Relaxed structures: AgMnSe2

Films of AgMnSe2 with (11-20) faces were cut to different thicknesses. Each has the bulk's composition, and bare surfaces. The in-plane lattice was held at the bulk's, and all atoms relaxed.

The (11-20) surface of AgMnSe2 (P-3m1), 3.8 Å film, spin-polarized, relaxed in r2SCAN:
8
Lattice="6.4257 0 0 0 6.6158 0 0 0 14.8803" pbc="T T F"
Se 4.612 1.654 6.227
Se 1.814 4.962 6.227
Ag 0 0 7.44
Mn 3.213 0 7.44
Ag 0 3.308 7.44
Mn 3.213 3.308 7.44
Se 1.814 1.654 8.653
Se 4.612 4.962 8.653

The (11-20) surface of AgMnSe2 (P-3m1), 3.8 Å film, spin-polarized, relaxed in PBEsol:
8
Lattice="6.2525 0 0 0 6.5135 0 0 0 14.8803" pbc="T T F"
Se 4.473 1.628 6.222
Se 1.78 4.885 6.222
Ag 0 0 7.44
Mn 3.126 0 7.44
Ag 0 3.257 7.44
Mn 3.126 3.257 7.44
Se 1.78 1.628 8.658
Se 4.473 4.885 8.658

The (11-20) surface of AgMnSe2 (P-3m1), 3.8 Å film, spin-polarized, relaxed in r2SCAN+rVV10:
8
Lattice="6.3963 0 0 0 6.5763 0 0 0 14.8803" pbc="T T F"
Se 4.592 1.644 6.215
Se 1.804 4.932 6.215
Ag 0 0 7.44
Mn 3.198 0 7.44
Ag 0 3.288 7.44
Mn 3.198 3.288 7.44
Se 1.804 1.644 8.666
Se 4.592 4.932 8.666

The (11-20) surface of AgMnSe2 (P-3m1), 5.6 Å film, spin-polarized, relaxed in r2SCAN:
12
Lattice="6.4257 0 0 0 6.6158 0 0 0 16.7606" pbc="T T F"
Se 4.651 1.393 6.318
Se 1.774 5.223 6.318
Ag 0 3.308 6.562
Mn 3.213 3.308 6.749
Ag 0 0 8.38
Mn 3.213 0 8.38
Se 1.734 2.014 8.38
Se 4.692 4.602 8.38
Mn 3.213 3.308 10.011
Ag 0 3.308 10.198
Se 4.651 1.393 10.442
Se 1.774 5.223 10.442

The (11-20) surface of AgMnSe2 (P-3m1), 5.6 Å film, spin-polarized, relaxed in PBEsol:
12
Lattice="6.2525 0 0 0 6.5135 0 0 0 16.7606" pbc="T T F"
Se 4.496 1.324 6.375
Se 1.757 5.189 6.375
Ag 0 3.257 6.603
Mn 3.126 3.257 6.79
Ag 0 0 8.38
Mn 3.126 0 8.38
Se 1.687 2.004 8.38
Se 4.565 4.51 8.38
Mn 3.126 3.257 9.97
Ag 0 3.257 10.157
Se 4.496 1.324 10.386
Se 1.757 5.189 10.386

The (11-20) surface of AgMnSe2 (P-3m1), 5.6 Å film, spin-polarized, relaxed in r2SCAN+rVV10:
12
Lattice="6.3963 0 0 0 6.5763 0 0 0 16.7606" pbc="T T F"
Se 4.631 1.363 6.332
Se 1.766 5.213 6.332
Ag 0 3.288 6.584
Mn 3.198 3.288 6.746
Ag 0 0 8.38
Mn 3.198 0 8.38
Se 1.725 2.009 8.38
Se 4.672 4.568 8.38
Mn 3.198 3.288 10.014
Ag 0 3.288 10.176
Se 4.631 1.363 10.429
Se 1.766 5.213 10.429

The (11-20) surface of AgMnSe2 (P-3m1), 7.5 Å film, spin-polarized, relaxed in r2SCAN:
16
Lattice="6.4257 0 0 0 6.6158 0 0 0 18.6409" pbc="T T F"
Se 4.513 1.449 6.204
Se 1.912 5.167 6.204
Ag 0 3.308 6.892
Mn 3.213 3.308 7.083
Ag 0 0 7.209
Mn 3.213 0 8.054
Se 1.7 1.967 8.526
Se 4.725 4.649 8.526
Se 4.725 1.341 10.115
Se 1.7 5.275 10.115
Mn 3.213 3.308 10.587
Ag 0 3.308 11.432
Mn 3.213 0 11.558
Ag 0 0 11.748
Se 1.912 1.859 12.437
Se 4.513 4.756 12.437

The (11-20) surface of AgMnSe2 (P-3m1), 7.5 Å film, spin-polarized, relaxed in PBEsol:
16
Lattice="6.2525 0 0 0 6.5135 0 0 0 18.6409" pbc="T T F"
Se 4.334 1.392 6.273
Se 1.918 5.121 6.273
Ag 0 3.257 7.032
Mn 3.126 3.257 7.215
Ag 0 0 7.253
Mn 3.126 0 8.073
Se 1.639 1.943 8.63
Se 4.614 4.57 8.63
Se 4.614 1.313 10.011
Se 1.639 5.2 10.011
Mn 3.126 3.257 10.568
Mn 3.126 0 11.426
Ag 0 3.257 11.388
Ag 0 0 11.609
Se 1.918 1.864 12.368
Se 4.334 4.649 12.368

The (11-20) surface of AgMnSe2 (P-3m1), 7.5 Å film, spin-polarized, relaxed in r2SCAN+rVV10:
16
Lattice="6.3963 0 0 0 6.5763 0 0 0 18.6409" pbc="T T F"
Se 4.493 1.427 6.221
Se 1.903 5.15 6.221
Ag 0 3.288 6.914
Mn 3.198 3.288 7.092
Ag 0 0 7.28
Mn 3.198 0 8.074
Se 1.685 1.966 8.553
Se 4.711 4.61 8.553
Se 4.711 1.322 10.088
Se 1.685 5.254 10.088
Mn 3.198 3.288 10.567
Ag 0 3.288 11.36
Mn 3.198 0 11.549
Ag 0 0 11.727
Se 1.903 1.861 12.42
Se 4.493 4.715 12.42
